Relaxed structures: Hf3Cu

Films of Hf3Cu with (110) faces were cut to different thicknesses. Each has the bulk's composition, and bare surfaces. The in-plane lattice was held at the bulk's, and all atoms relaxed.

The (110) surface of Hf3Cu (P4/mmm), 4.4 Å film, relaxed in r2SCAN:
8
Lattice="7.8362 0 0 0 4.4545 0 0 0 15.2004" pbc="T T F"
Hf 2.149 0 6.551
Hf 5.688 0 6.551
Hf 0 2.227 6.666
Cu 3.918 2.227 6.782
Cu 3.918 0 8.418
Hf 0 0 8.535
Hf 2.149 2.227 8.649
Hf 5.688 2.227 8.649

The (110) surface of Hf3Cu (P4/mmm), 4.4 Å film, relaxed in PBEsol:
8
Lattice="7.7615 0 0 0 4.4092 0 0 0 15.2004" pbc="T T F"
Hf 2.124 0 6.55
Hf 5.637 0 6.55
Hf 0 2.205 6.668
Cu 3.881 2.205 6.779
Cu 3.881 0 8.421
Hf 0 0 8.532
Hf 2.124 2.205 8.65
Hf 5.637 2.205 8.65

The (110) surface of Hf3Cu (P4/mmm), 4.4 Å film, relaxed in r2SCAN+rVV10:
8
Lattice="7.804 0 0 0 4.4368 0 0 0 15.2004" pbc="T T F"
Hf 2.142 0 6.547
Hf 5.662 0 6.547
Hf 0 2.218 6.666
Cu 3.902 2.218 6.782
Cu 3.902 0 8.418
Hf 0 0 8.535
Hf 2.142 2.218 8.653
Hf 5.662 2.218 8.653

The (110) surface of Hf3Cu (P4/mmm), 6.6 Å film, relaxed in r2SCAN:
12
Lattice="7.8362 0 0 0 4.4545 0 0 0 17.4008" pbc="T T F"
Hf 2.246 0 6.531
Hf 5.59 0 6.531
Cu 3.918 2.227 6.621
Hf 0 2.227 6.667
Hf 0 0 8.7
Cu 3.918 0 8.7
Hf 2.191 2.227 8.7
Hf 5.645 2.227 8.7
Hf 0 2.227 10.734
Cu 3.918 2.227 10.78
Hf 2.246 0 10.87
Hf 5.59 0 10.87

The (110) surface of Hf3Cu (P4/mmm), 6.6 Å film, relaxed in PBEsol:
12
Lattice="7.7615 0 0 0 4.4092 0 0 0 17.4008" pbc="T T F"
Hf 2.216 0 6.535
Hf 5.546 0 6.535
Cu 3.881 2.205 6.641
Hf 0 2.205 6.681
Hf 0 0 8.7
Cu 3.881 0 8.7
Hf 2.167 2.205 8.7
Hf 5.595 2.205 8.7
Hf 0 2.205 10.72
Cu 3.881 2.205 10.759
Hf 2.216 0 10.866
Hf 5.546 0 10.866

The (110) surface of Hf3Cu (P4/mmm), 6.6 Å film, relaxed in r2SCAN+rVV10:
12
Lattice="7.804 0 0 0 4.4368 0 0 0 17.4008" pbc="T T F"
Hf 2.238 0 6.528
Hf 5.566 0 6.528
Cu 3.902 2.218 6.626
Hf 0 2.218 6.665
Hf 0 0 8.7
Cu 3.902 0 8.7
Hf 2.181 2.218 8.7
Hf 5.623 2.218 8.7
Hf 0 2.218 10.736
Cu 3.902 2.218 10.774
Hf 2.238 0 10.873
Hf 5.566 0 10.873

The (110) surface of Hf3Cu (P4/mmm), 8.8 Å film, relaxed in r2SCAN:
16
Lattice="7.8362 0 0 0 4.4545 0 0 0 19.6011" pbc="T T F"
Hf 2.266 0 6.52
Hf 5.57 0 6.52
Hf 0 2.227 6.595
Cu 3.918 2.227 6.641
Hf 0 0 8.641
Cu 3.918 0 8.606
Hf 2.145 2.227 8.67
Hf 5.692 2.227 8.67
Hf 2.145 0 10.931
Hf 5.692 0 10.931
Hf 0 2.227 10.96
Cu 3.918 2.227 10.996
Hf 0 0 13.006
Cu 3.918 0 12.961
Hf 2.266 2.227 13.081
Hf 5.57 2.227 13.081

The (110) surface of Hf3Cu (P4/mmm), 8.8 Å film, relaxed in PBEsol:
16
Lattice="7.7615 0 0 0 4.4092 0 0 0 19.6011" pbc="T T F"
Hf 2.239 0 6.543
Hf 5.522 0 6.543
Hf 0 2.205 6.624
Cu 3.881 2.205 6.671
Hf 0 0 8.64
Cu 3.881 0 8.65
Hf 2.11 2.205 8.677
Hf 5.652 2.205 8.677
Hf 2.11 0 10.924
Hf 5.652 0 10.924
Hf 0 2.205 10.961
Cu 3.881 2.205 10.951
Cu 3.881 0 12.931
Hf 0 0 12.977
Hf 2.239 2.205 13.058
Hf 5.522 2.205 13.058

The (110) surface of Hf3Cu (P4/mmm), 8.8 Å film, relaxed in r2SCAN+rVV10:
16
Lattice="7.804 0 0 0 4.4368 0 0 0 19.6011" pbc="T T F"
Hf 2.254 0 6.522
Hf 5.55 0 6.522
Hf 0 2.218 6.601
Cu 3.902 2.218 6.649
Hf 0 0 8.645
Cu 3.902 0 8.612
Hf 2.138 2.218 8.675
Hf 5.666 2.218 8.675
Hf 2.138 0 10.926
Hf 5.666 0 10.926
Hf 0 2.218 10.956
Cu 3.902 2.218 10.989
Hf 0 0 13
Cu 3.902 0 12.952
Hf 2.254 2.218 13.079
Hf 5.55 2.218 13.079

The (110) surface of Hf3Cu (P4/mmm), 11.0 Å film, relaxed in r2SCAN:
20
Lattice="7.8362 0 0 0 4.4545 0 0 0 21.8015" pbc="T T F"
Hf 2.254 0 6.509
Hf 5.582 0 6.509
Hf 0 2.227 6.6
Cu 3.918 2.227 6.613
Hf 0 0 8.622
Cu 3.918 0 8.609
Hf 2.162 2.227 8.662
Hf 5.674 2.227 8.662
Hf 2.181 0 10.901
Hf 5.655 0 10.901
Hf 0 2.227 10.901
Cu 3.918 2.227 10.901
Hf 2.162 2.227 13.139
Hf 5.674 2.227 13.139
Hf 0 0 13.18
Cu 3.918 0 13.192
Hf 0 2.227 15.201
Cu 3.918 2.227 15.188
Hf 2.254 0 15.292
Hf 5.582 0 15.292

The (110) surface of Hf3Cu (P4/mmm), 11.0 Å film, relaxed in PBEsol:
20
Lattice="7.7615 0 0 0 4.4092 0 0 0 21.8015" pbc="T T F"
Hf 2.23 0 6.54
Hf 5.531 0 6.54
Hf 0 2.205 6.633
Cu 3.881 2.205 6.64
Hf 0 0 8.637
Cu 3.881 0 8.661
Hf 2.136 2.205 8.681
Hf 5.625 2.205 8.681
Hf 2.147 0 10.901
Hf 5.615 0 10.901
Hf 0 2.205 10.901
Cu 3.881 2.205 10.901
Cu 3.881 0 13.14
Hf 2.136 2.205 13.121
Hf 5.625 2.205 13.121
Hf 0 0 13.165
Hf 0 2.205 15.169
Cu 3.881 2.205 15.162
Hf 2.23 0 15.261
Hf 5.531 0 15.261

The (110) surface of Hf3Cu (P4/mmm), 11.0 Å film, relaxed in r2SCAN+rVV10:
20
Lattice="7.804 0 0 0 4.4368 0 0 0 21.8015" pbc="T T F"
Hf 2.244 0 6.515
Hf 5.56 0 6.515
Hf 0 2.218 6.608
Cu 3.902 2.218 6.625
Hf 0 0 8.63
Cu 3.902 0 8.619
Hf 2.155 2.218 8.671
Hf 5.649 2.218 8.671
Hf 2.173 0 10.901
Hf 5.631 0 10.901
Hf 0 2.218 10.901
Cu 3.902 2.218 10.901
Hf 2.155 2.218 13.13
Hf 5.649 2.218 13.13
Hf 0 0 13.172
Cu 3.902 0 13.182
Hf 0 2.218 15.193
Cu 3.902 2.218 15.177
Hf 2.244 0 15.286
Hf 5.56 0 15.286
